NbWRu2Rh2 (Imm2)

This crystal was modelled from NbWRu2Co2 (Imm2; itself made from NbCo2 by substitution) by replacing Co by Rh.

How was it computed?
Structure relaxed by r2SCAN in our DFT code. Relaxed separately: the hybrid HSE06 (our DFT code) and the machine-learned potential SevenNet-0.

Computing times, on virtual CPUs of a shared AMD EPYC server
Method | k-points | One run
r2SCAN (our DFT code) | 11×11×11 | 2.9 min on 1 CPU
r2SCAN (VASP) | 11×11×11 | not given
TM (VASP) | 11×11×11 | not given
r2SCAN (our DFT code, second run) | 11×11×11 | 1.7 min on 1 CPU
HSE06 (our DFT code) | 9×9×9 | 62 s on 8 CPUs
SevenNet-0 | n/a | under 1 s on 1 CPU
One run is the wall time to compute the 6-atom cell from scratch, at fixed geometry with those k-points, plus any analysis of its bands, orbitals and charges, which differs between methods.

A machine-learned potential finds that this structure, once disturbed, distorts and gains at least 138 meV per atom. HSE06 tends to make a metal's bands too wide and its moments too large, so a GGA is often nearer to measurement. The density of states is a broadened average over interpolated bands, and can be 20% or more from the value at the Fermi level itself.

What does the calculation predict?
Property | r2SCAN | HSE06 | SevenNet-0
Formation energy (eV/atom) | 0.118 | 0.103 | −0.119
Volume per atom (Å³) | 15.07 | 14.98 | 15.33
Density of states at E_F (states/eV per atom) | 1.24 | 0.81 | n/a

It has no band gap in r2SCAN. It has none in HSE06 either.

What is known of its stability?
At 0 K, SevenNet-0 finds it unstable, with imaginary vibration at the zone centre (down to 82i cm⁻¹). In r2SCAN it is unstable against its elements.

Where are the atoms?
Orthorhombic, Imm2 (No. 44), with a = 4.979 Å, b = 5.048 Å, c = 7.194 Å
Rh 4d (0, 0.249, 0.376)
Nb 2a (0, 0, 0.003)
Ru 4c (0.249, 0, 0.626)
W 2b (1/2, 0, 0.242)